Relaxed structures: CsBiSe2

In CsBiSe2, a fraction x of the Se atoms was replaced by S. Every composition used one cell of 12 atoms with 6 of these sites, and the atoms and the lattice relaxed.

CsBiSe2 (R3m), relaxed in r2SCAN:
{"group": "R3m", "cell": {"a": 4.328, "c": 25.382}, "sites": [["Bi", "3a", 0, 0, 0.1682], ["Cs", "3a", 0, 0, 0.0001], ["Se", "3a", 0, 0, 0.5656], ["Se", "3a", 0, 0, 0.7706]]}

Cs3Bi3Se5S (Cm), relaxed in PBEsol:
{"group": "Cm", "cell": {"a": 7.379, "b": 12.778, "c": 8.625, "beta": 106.57}, "sites": [["Bi", "2a", 0.3246, 0.5, 0.4923], ["Bi", "4b", 0.3339, 0.1644, 0.4922], ["Cs", "2a", 0.0099, 0, 0.0032], ["Cs", "4b", 0.4966, 0.1618, 0.003], ["S", "2a", 0.4357, 0, 0.3088], ["Se", "2a", 0.2263, 0, 0.6879], ["Se", "4b", 0.232, 0.3321, 0.6916], ["Se", "4b", 0.4324, 0.3334, 0.2964]]}

CsBiSeS (Cm), relaxed in PBEsol:
{"group": "Cm", "cell": {"a": 7.299, "b": 12.623, "c": 8.535, "beta": 106.62}, "sites": [["Bi", "2a", 0.1763, 0, 0.4921], ["Bi", "4b", 0.1581, 0.3333, 0.4922], ["Cs", "2a", 0.3326, 0, 0.0047], ["Cs", "4b", 0.3355, 0.3317, 0.0033], ["S", "2a", 0.0635, 0.5, 0.682], ["S", "4b", 0.2667, 0.1679, 0.3043], ["Se", "2a", 0.2682, 0.5, 0.2956], ["Se", "4b", 0.0625, 0.165, 0.6923]]}

Cs3Bi3SeS5 (Cm), relaxed in PBEsol:
{"group": "Cm", "cell": {"a": 7.203, "b": 12.474, "c": 8.419, "beta": 106.59}, "sites": [["Bi", "2a", 0.3248, 0.5, 0.4919], ["Bi", "4b", 0.3339, 0.1688, 0.4924], ["Cs", "2a", 0.4919, 0.5, 0.0027], ["Cs", "4b", 0.0057, 0.3288, 0.004], ["S", "2a", 0.4311, 0, 0.2989], ["S", "4b", 0.228, 0.3329, 0.6841], ["S", "4b", 0.4353, 0.3347, 0.3031], ["Se", "2a", 0.2327, 0, 0.6976]]}
